Relaxed structures: W2SSe3

One point defect at a time was put into W2SSe3: S vacancy; S-on-Se antisite (site 3 of 3); Li interstitial. The perfect cell has 24 atoms. Its lattice was held, and the atoms relaxed.

A neutral S-on-Se antisite (site 3 of 3) in W2SSe3 (P3m1), 24-atom cell, relaxed in PBE+D3(BJ) (VASP):
{"group": "P3m1", "cell": {"a": 6.495, "c": 12.625}, "sites": [["S", "1c", "2/3", "1/3", 0.621], ["S", "1c", "2/3", "1/3", 0.8667], ["S", "3d", 0.1669, 0.3339, 0.6236], ["Se", "1a", 0, 0, 0.1177], ["Se", "1a", 0, 0, 0.3866], ["Se", "3d", 0.0002, 0.5001, 0.3867], ["Se", "3d", 0.1667, 0.3334, 0.8797], ["Se", "3d", 0.5004, 0.0007, 0.1174], ["W", "1a", 0, 0, 0.7443], ["W", "1c", "2/3", "1/3", 0.2523], ["W", "3d", 0.1668, 0.3336, 0.252], ["W", "3d", 0.5016, 0.0032, 0.7444]]}

A neutral Li interstitial in W2SSe3 (P3m1), 24-atom cell, relaxed in PBE+D3(BJ) (VASP):
{"group": "P3m1", "cell": {"a": 6.495, "c": 12.625}, "sites": [["Li", "1a", 0, 0, 0.5007], ["S", "1c", "2/3", "1/3", 0.6121], ["S", "3d", 0.1691, 0.3382, 0.6153], ["Se", "1b", "1/3", "2/3", 0.102], ["Se", "1b", "1/3", "2/3", 0.3763], ["Se", "1c", "2/3", "1/3", 0.8734], ["Se", "3d", 0.1669, 0.3337, 0.8709], ["Se", "3d", 0.3333, 0.1666, 0.1049], ["Se", "3d", 0.3393, 0.1697, 0.3724], ["W", "1a", 0, 0, 0.2392], ["W", "1a", 0, 0, 0.7357], ["W", "3d", 0.0056, 0.5028, 0.2387], ["W", "3d", 0.5027, 0.0054, 0.7355]]}
